La3Se2S (Immm)

La3Se2S was modelled from LaS (Fm-3m) by replacing 66.7% of the S by Se in an ordered pattern.

Method
We optimised the atoms and lattice with plane-wave PBE in VASP, keeping the symmetry.

Computing times, on virtual CPUs of a shared server
Method | k-points | One run
PBE (VASP) | 9×9×9 | 2.7 min on 2 CPUs
One run is the wall time to compute the 6-atom cell from scratch, at fixed geometry with those k-points, plus any analysis of its bands, orbitals and charges, which differs between methods.

The formation energy's elemental references include the S8 molecule. The plasma energy is the unscreened one, from the bands' slopes on the Fermi surface, which was sampled on a fine grid of its own, and not on the k-mesh. It is not the plasmon's energy, which is shifted by transitions between bands. Among metals that have been measured, Drude fits to optical data mostly come within 10% of such values for simple and noble metals. They are up to about 40% lower for transition metals and their compounds, and lower still for strongly correlated ones. The mean over directions is a root mean square. The product ρλ of resistivity and mean free path follows from the Fermi surface alone, which was sampled on a fine grid of its own, and not on the k-mesh. It assumes one mean free path λ for all electrons, and gives neither ρ nor λ by itself. The smaller it is, the less resistivity a thin film's or wire's surfaces add. As a guide to real films it is rough: among metals that have been measured, fits to resistivity against thickness match it for some, and are larger for most, at times tenfold. The mean over directions is a harmonic one.

Properties
Formation energy (eV/atom): PBE gives −2.048
Volume per atom (Å³): PBE gives 27.40
Drude plasma energy (mean over directions), in eV: PBE gives 4.85
Resistivity times mean free path, ρλ (mean over directions), in 10⁻¹⁶ Ω m²: PBE gives 13.4

It has no band gap in PBE.

Stability
Its PBE energy of mixing from LaS and LaSe in the Fm-3m structure is +7 meV/atom.

Structure
The crystal is orthorhombic (Immm). Its primitive cell in POSCAR format:
La3Se2S
1.0
0 -3.007 3.007
-6.0326 0 0
-3.0163 -6.0346 -3.0276
Se S La
2 1 3
Direct
0.33 0.83 0.34
0.67 0.17 0.66
0 0.5 0
0 0 0
0.3424 0.3424 0.3152
0.6576 0.6576 0.6848